Relaxed structures: Hf4Ti3C2N5

The amount of P in Hf4Ti3C2N5 was varied, by putting it in place of one N atom (site 2 of 5) in cells of 42 and 14 atoms. In each cell the atoms and the lattice relaxed.

Hf4Ti3C2N5 (R3m), relaxed in HSE06:
{"group": "R3m", "cell": {"a": 3.142, "c": 53.429}, "sites": [["C", "3a", 0, 0, 0.357], ["C", "3a", 0, 0, 0.5017], ["Hf", "3a", 0, 0, 0.1439], ["Hf", "3a", 0, 0, 0.2875], ["Hf", "3a", 0, 0, 0.4262], ["Hf", "3a", 0, 0, 0.5711], ["N", "3a", 0, 0, 0.0697], ["N", "3a", 0, 0, 0.2141], ["N", "3a", 0, 0, 0.6446], ["N", "3a", 0, 0, 0.7839], ["N", "3a", 0, 0, 0.9294], ["Ti", "3a", 0, 0, 0.0024], ["Ti", "3a", 0, 0, 0.7121], ["Ti", "3a", 0, 0, 0.8566]]}

Hf4Ti3C2N5 (R3m), relaxed in HISS:
{"group": "R3m", "cell": {"a": 3.133, "c": 53.303}, "sites": [["C", "3a", 0, 0, 0.4983], ["C", "3a", 0, 0, 0.643], ["Hf", "3a", 0, 0, 0.4289], ["Hf", "3a", 0, 0, 0.5738], ["Hf", "3a", 0, 0, 0.7125], ["Hf", "3a", 0, 0, 0.856], ["N", "3a", 0, 0, 0.0706], ["N", "3a", 0, 0, 0.2162], ["N", "3a", 0, 0, 0.3555], ["N", "3a", 0, 0, 0.7859], ["N", "3a", 0, 0, 0.9302], ["Ti", "3a", 0, 0, 0.1435], ["Ti", "3a", 0, 0, 0.288], ["Ti", "3a", 0, 0, 0.9975]]}

P substituting for N (site 2 of 5) in Hf4Ti3C2N5 (R3m), 6.67% P, relaxed in r2SCAN:
42
Lattice="4.7709 -2.7545 0.0012 4.7706 2.754 0.0006 -1.587 0.9163 18.0096" pbc="T T T"
N 1.59 -0.918 1.237
N 4.771 -0.918 1.243
N 3.181 1.835 1.242
Hf 3.182 -1.837 2.475
Hf 1.591 0.917 2.474
Hf 4.773 0.917 2.475
N 0 0 3.798
N 3.182 0 3.802
N 6.361 -0.002 3.802
Hf 1.587 -0.916 5.136
Hf 4.771 -0.921 5.137
Hf 3.183 1.838 5.137
N 3.178 -1.835 6.368
N 1.594 0.919 6.368
N 4.772 0.914 6.369
Ti 0.004 -0.002 7.68
Ti 3.182 -0.002 7.664
Ti 6.363 -0.001 7.665
C 1.568 -0.905 8.839
C 4.773 -0.948 8.84
C 3.207 1.849 8.84
Hf 3.102 -1.791 10.125
Hf 4.773 0.823 10.126
Hf 1.674 0.963 10.125
P 0.002 -0.001 11.625
N 3.183 -0.001 11.69
N 6.363 -0.002 11.691
Hf 1.68 -0.97 13.098
Hf 4.773 -0.819 13.099
Hf 3.095 1.784 13.098
N 3.213 -1.855 14.322
N 1.562 0.899 14.32
N 4.773 0.952 14.32
Ti 0.001 0 15.594
Ti 3.183 -0.002 15.637
Ti 6.364 -0.001 15.637
C 1.596 -0.922 16.79
C 4.774 -0.916 16.791
C 3.18 1.832 16.79
Ti -1.578 0.911 17.926
Ti 1.583 0.911 17.925
Ti 4.773 0.927 17.926

P substituting for N (site 2 of 5) in Hf4Ti3C2N5 (R3m), 6.67% P, relaxed in PBEsol:
42
Lattice="4.7361 -2.7344 0.0012 4.7357 2.7338 0.0006 -1.5753 0.9095 17.8928" pbc="T T T"
N 1.579 -0.911 1.204
N 4.737 -0.912 1.209
N 3.157 1.822 1.209
Hf 3.158 -1.823 2.458
Hf 1.579 0.91 2.457
Hf 4.737 0.911 2.458
N 0.001 0 3.773
N 3.159 0 3.776
N 6.315 -0.002 3.776
Hf 1.577 -0.91 5.099
Hf 4.737 -0.915 5.1
Hf 3.16 1.823 5.1
N 3.155 -1.822 6.346
N 1.583 0.912 6.346
N 4.737 0.907 6.347
Ti 0.003 -0.002 7.614
Ti 3.159 -0.002 7.602
Ti 6.316 -0.001 7.603
C 1.556 -0.898 8.776
C 4.738 -0.942 8.777
C 3.184 1.836 8.776
Hf 3.076 -1.776 10.067
Hf 4.738 0.814 10.067
Hf 1.664 0.958 10.066
P 0.002 -0.001 11.552
N 3.159 -0.002 11.599
N 6.317 -0.002 11.599
Hf 1.672 -0.965 13.016
Hf 4.738 -0.809 13.017
Hf 3.069 1.769 13.016
N 3.193 -1.844 14.255
N 1.547 0.891 14.253
N 4.738 0.948 14.254
Ti 0.001 -0.001 15.485
Ti 3.16 -0.002 15.525
Ti 6.318 -0.002 15.526
C 1.585 -0.915 16.682
C 4.739 -0.909 16.682
C 3.156 1.818 16.682
Ti -1.567 0.905 17.824
Ti 1.573 0.905 17.823
Ti 4.738 0.919 17.823

P substituting for N (site 2 of 5) in Hf4Ti3C2N5 (R3m), 6.67% P, relaxed in HSE06:
42
Lattice="4.755 -2.7453 0.0021 4.7544 2.7442 0.001 -1.5791 0.9117 17.9593" pbc="T T T"
N 1.585 -0.915 1.212
N 4.756 -0.916 1.219
N 3.17 1.829 1.218
Hf 3.171 -1.831 2.466
Hf 1.587 0.913 2.465
Hf 4.757 0.913 2.466
N 0.001 0 3.784
N 3.172 0 3.789
N 6.34 -0.003 3.79
Hf 1.582 -0.913 5.114
Hf 4.755 -0.919 5.116
Hf 3.172 1.831 5.115
N 3.168 -1.829 6.365
N 1.589 0.915 6.365
N 4.757 0.91 6.366
Ti 3.173 -0.003 7.646
Ti 6.343 -0.002 7.647
Ti 0.007 -0.004 7.66
C 1.565 -0.904 8.803
C 4.758 -0.945 8.804
C 3.197 1.841 8.803
Hf 3.092 -1.785 10.102
Hf 4.759 0.818 10.103
Hf 1.67 0.959 10.102
P 0.004 -0.002 11.598
N 3.174 -0.003 11.66
N 6.344 -0.003 11.661
Hf 1.678 -0.969 13.07
Hf 4.758 -0.816 13.072
Hf 3.086 1.777 13.071
N 3.205 -1.851 14.301
N 1.557 0.894 14.298
N 4.759 0.949 14.299
Ti 0.002 -0.001 15.55
Ti 3.174 -0.005 15.595
Ti 6.346 -0.002 15.596
C 1.593 -0.92 16.745
C 4.76 -0.915 16.746
C 3.171 1.825 16.745
Ti -1.569 0.906 17.872
Ti 1.579 0.906 17.87
Ti 4.759 0.924 17.871

P substituting for N (site 2 of 5) in Hf4Ti3C2N5 (R3m), 20% P, relaxed in r2SCAN:
14
Lattice="-3.2073 0 0 1.6036 -2.7776 0 1.6036 0.9259 18.5259" pbc="T T T"
N -1.604 -0.926 1.327
Hf 0 -1.852 2.545
N 0 0 3.867
Hf -1.604 -0.926 5.206
N 0 -1.852 6.414
Ti 0 0 7.712
C -1.604 -0.926 8.895
Hf 0 -1.852 10.133
P 0 0 11.988
Hf 1.604 -0.926 13.777
N 0 -1.852 14.94
Ti 0 0 16.225
C 1.604 -0.926 17.402
Ti 0 -1.852 18.511

P substituting for N (site 2 of 5) in Hf4Ti3C2N5 (R3m), 20% P, relaxed in PBEsol:
14
Lattice="-3.179 0 0 1.5895 -2.7531 0 1.5895 0.9177 18.4425" pbc="T T T"
Ti 0 0 0.005
N -1.59 -0.918 1.296
Hf 0 -1.835 2.534
N 0 0 3.846
Hf -1.59 -0.918 5.175
N 0 -1.835 6.398
Ti 0 0 7.652
C -1.59 -0.918 8.837
Hf 0 -1.835 10.074
P 0 0 11.931
Hf 1.59 -0.918 13.735
N 0 -1.835 14.91
Ti 0 0 16.151
C 1.59 -0.918 17.331

P substituting for N (site 2 of 5) in Hf4Ti3C2N5 (R3m), 20% P, relaxed in HSE06:
14
Lattice="-3.1943 0 0 1.5972 -2.7664 0 1.5972 0.9221 18.4903" pbc="T T T"
N -1.597 -0.922 1.302
Hf 0 -1.844 2.544
N 0 0 3.858
Hf -1.597 -0.922 5.194
N 0 -1.844 6.414
Ti 0 0 7.695
C -1.597 -0.922 8.864
Hf 0 -1.844 10.111
P 0 0 11.969
Hf 1.597 -0.922 13.759
N 0 -1.844 14.934
Ti 0 0 16.192
C 1.597 -0.922 17.373
Ti 0 -1.844 18.47

P substituting for N (site 2 of 5) in Hf4Ti3C2N5 (R3m), 20% P, relaxed in HISS:
14
Lattice="-3.1863 0 0 1.5931 -2.7594 0 1.5931 0.9198 18.4319" pbc="T T T"
N -1.593 -0.92 1.3
Hf 0 -1.84 2.535
N 0 0 3.846
Hf -1.593 -0.92 5.179
N 0 -1.84 6.394
Ti 0 0 7.683
C -1.593 -0.92 8.84
Hf 0 -1.84 10.088
P 0 0 11.932
Hf 1.593 -0.92 13.704
N 0 -1.84 14.878
Ti 0 0 16.141
C 1.593 -0.92 17.315
Ti 0 -1.84 18.404
